Relaxed structures: Fe4CdB4Pb

In Fe4CdB4Pb, every Fe atom was replaced by Co or Os. Each began in the structure of Fe4CdB4Pb, and the atoms and the lattice relaxed within its symmetry.

Os4CdB4Pb (Cmmm), held on the lattice of Fe4CdB4Pb, relaxed in PBE (VASP):
{"group": "Cmmm", "cell": {"a": 2.961, "b": 13.125, "c": 5.758}, "sites": [["B", "4i", 0, 0.2098, 0], ["B", "4j", 0, 0.2128, 0.5], ["Cd", "2a", 0, 0, 0], ["Os", "8n", 0, 0.3485, 0.2511], ["Pb", "2d", 0, 0, 0.5]]}
